Relaxed structures: Ag19PdCu12

A second Pd atom was put on Ag sites at different distances from the first, in Pd-doped Ag5Cu3. All runs used one cell of 32 atoms, in which the atoms and the lattice relaxed.

Ag19PdCu12 (R3m), relaxed in r2SCAN:
{"group": "R3m", "cell": {"a": 5.614, "c": 53.309}, "sites": [["Ag", "3a", 0, 0, 0.2576], ["Ag", "3a", 0, 0, 0.5], ["Ag", "3a", 0, 0, 0.7421], ["Ag", "3a", 0, 0, 0.8784], ["Ag", "9b", 0, 0.5, 0.8788], ["Ag", "9b", 0.0012, 0.5006, 0.7428], ["Ag", "9b", 0.1667, 0.3334, 0.4544], ["Ag", "9b", 0.1668, 0.3335, 0.591], ["Ag", "9b", 0.1673, 0.3346, 0.8328], ["Cu", "3a", 0, 0, 0.369], ["Cu", "3a", 0, 0, 0.6315], ["Cu", "3a", 0, 0, 0], ["Cu", "9b", 0.0006, 0.5003, 0.0002], ["Cu", "9b", 0.1671, 0.3343, 0.9647], ["Cu", "9b", 0.1675, 0.335, 0.702], ["Pd", "3a", 0, 0, 0.1212]]}

Ag19PdCu12 (R3m), relaxed in PBEsol:
{"group": "R3m", "cell": {"a": 5.56, "c": 52.832}, "sites": [["Ag", "3a", 0, 0, 0.2571], ["Ag", "3a", 0, 0, 0.5], ["Ag", "3a", 0, 0, 0.7427], ["Ag", "3a", 0, 0, 0.8782], ["Ag", "9b", 0, 0.5, 0.8785], ["Ag", "9b", 0.0011, 0.5005, 0.7432], ["Ag", "9b", 0.1667, 0.3334, 0.4547], ["Ag", "9b", 0.1667, 0.3335, 0.5905], ["Ag", "9b", 0.1672, 0.3345, 0.8329], ["Cu", "3a", 0, 0, 0], ["Cu", "3a", 0, 0, 0.3693], ["Cu", "3a", 0, 0, 0.631], ["Cu", "9b", 0.0004, 0.5002, 0.0002], ["Cu", "9b", 0.167, 0.334, 0.9643], ["Cu", "9b", 0.1673, 0.3346, 0.7025], ["Pd", "3a", 0, 0, 0.1214]]}

Ag9PdCu6 (Pm), close pair, relaxed in r2SCAN:
{"group": "Pm", "cell": {"a": 4.845, "b": 2.81, "c": 17.784, "beta": 95.07}, "sites": [["Ag", "1a", 0.1212, 0, 0.3653], ["Ag", "1a", 0.2568, 0, 0.772], ["Ag", "1a", 0.5008, 0, 0.5017], ["Ag", "1a", 0.7429, 0, 0.2276], ["Ag", "1b", 0.2424, 0.5, 0.2272], ["Ag", "1b", 0.3785, 0.5, 0.6368], ["Ag", "1b", 0.621, 0.5, 0.3643], ["Ag", "1b", 0.7584, 0.5, 0.7699], ["Ag", "1b", 0.999, 0.5, 0.5035], ["Cu", "1a", 0.3703, 0, 0.1056], ["Cu", "1a", 0.6332, 0, 0.8924], ["Cu", "1a", 0.9995, 0, 0.9995], ["Cu", "1b", 0.1291, 0.5, 0.8932], ["Cu", "1b", 0.5005, 0.5, 0.9987], ["Cu", "1b", 0.8678, 0.5, 0.1058], ["Pd", "1a", 0.8786, 0, 0.6366]]}

Ag9PdCu6 (Pm), close pair, relaxed in PBEsol:
{"group": "Pm", "cell": {"a": 4.804, "b": 2.782, "c": 17.618, "beta": 95.09}, "sites": [["Ag", "1a", 0.2425, 0, 0.2287], ["Ag", "1a", 0.3785, 0, 0.6359], ["Ag", "1a", 0.6213, 0, 0.3651], ["Ag", "1a", 0.7581, 0, 0.7688], ["Ag", "1a", 0.9992, 0, 0.5031], ["Ag", "1b", 0.1214, 0.5, 0.3659], ["Ag", "1b", 0.2565, 0.5, 0.7706], ["Ag", "1b", 0.5009, 0.5, 0.5015], ["Ag", "1b", 0.743, 0.5, 0.229], ["Cu", "1a", 0.1294, 0, 0.892], ["Cu", "1a", 0.5004, 0, 0.9989], ["Cu", "1a", 0.8682, 0, 0.107], ["Cu", "1b", 0.37, 0.5, 0.1068], ["Cu", "1b", 0.6325, 0.5, 0.8913], ["Cu", "1b", 0.9996, 0.5, 0.9994], ["Pd", "1b", 0.8786, 0.5, 0.6358]]}

Ag9PdCu6 (R3m), middle pair, relaxed in r2SCAN:
{"group": "R3m", "cell": {"a": 5.604, "c": 53.199}, "sites": [["Ag", "3a", 0, 0, 0.1215], ["Ag", "3a", 0, 0, 0.2574], ["Ag", "3a", 0, 0, 0.7429], ["Ag", "9b", 0.0001, 0.5, 0.7424], ["Ag", "9b", 0.001, 0.5005, 0.1218], ["Ag", "9b", 0.0012, 0.5006, 0.5005], ["Ag", "9b", 0.1671, 0.3342, 0.5904], ["Ag", "9b", 0.1672, 0.3345, 0.2117], ["Cu", "3a", 0, 0, 0], ["Cu", "3a", 0, 0, 0.3686], ["Cu", "3a", 0, 0, 0.6309], ["Cu", "9b", 0.0012, 0.5006, 0.6311], ["Cu", "9b", 0.0024, 0.5012, 0.3687], ["Cu", "9b", 0.1668, 0.3335, 0.3331], ["Pd", "3a", 0, 0, 0.4999], ["Pd", "3a", 0, 0, 0.879]]}

Ag9PdCu6 (R3m), middle pair, relaxed in PBEsol:
{"group": "R3m", "cell": {"a": 5.552, "c": 52.71}, "sites": [["Ag", "3a", 0, 0, 0.2567], ["Ag", "3a", 0, 0, 0.7431], ["Ag", "3a", 0, 0, 0.8782], ["Ag", "9b", 0.0008, 0.5004, 0.7434], ["Ag", "9b", 0.0011, 0.5005, 0.1218], ["Ag", "9b", 0.1667, 0.3334, 0.5904], ["Ag", "9b", 0.1671, 0.3342, 0.2113], ["Ag", "9b", 0.1672, 0.3344, 0.8329], ["Cu", "3a", 0, 0, 0], ["Cu", "3a", 0, 0, 0.3694], ["Cu", "3a", 0, 0, 0.6309], ["Cu", "9b", 0.0002, 0.5001, 0.0002], ["Cu", "9b", 0.167, 0.3341, 0.7026], ["Cu", "9b", 0.1676, 0.3351, 0.9642], ["Pd", "3a", 0, 0, 0.1213], ["Pd", "3a", 0, 0, 0.5001]]}

Ag9PdCu6 (C2/m), far pair, relaxed in r2SCAN:
{"group": "C2/m", "cell": {"a": 9.701, "b": 5.598, "c": 18.046, "beta": 100.27}, "sites": [["Ag", "4h", 0, 0.2483, 0.5], ["Ag", "4i", 0.008, 0, 0.7715], ["Ag", "4i", 0.0081, 0.5, 0.7734], ["Ag", "4i", 0.1288, 0.5, 0.6354], ["Ag", "4i", 0.2499, 0, 0.5016], ["Ag", "8j", 0.1208, 0.2499, 0.3637], ["Ag", "8j", 0.2429, 0.2508, 0.2284], ["Cu", "4g", 0, 0.249, 0], ["Cu", "4i", 0.1186, 0, 0.107], ["Cu", "4i", 0.1192, 0.5, 0.106], ["Cu", "4i", 0.2498, 0, 0.0004], ["Cu", "8j", 0.1315, 0.2486, 0.8938], ["Pd", "4i", 0.1291, 0, 0.636]]}

Ag9PdCu6 (C2/m), far pair, relaxed in PBEsol:
{"group": "C2/m", "cell": {"a": 9.617, "b": 5.545, "c": 17.877, "beta": 100.28}, "sites": [["Ag", "4g", 0, 0.2485, 0], ["Ag", "4i", 0.0073, 0, 0.2701], ["Ag", "4i", 0.0073, 0.5, 0.2717], ["Ag", "4i", 0.1285, 0.5, 0.1347], ["Ag", "4i", 0.2498, 0, 0.0013], ["Ag", "8j", 0.1212, 0.2499, 0.8645], ["Ag", "8j", 0.2435, 0.2507, 0.7298], ["Cu", "4h", 0, 0.2492, 0.5], ["Cu", "4i", 0.1192, 0, 0.6081], ["Cu", "4i", 0.1196, 0.5, 0.6073], ["Cu", "4i", 0.2498, 0, 0.5003], ["Cu", "8j", 0.131, 0.2491, 0.3926], ["Pd", "4i", 0.1287, 0, 0.1354]]}
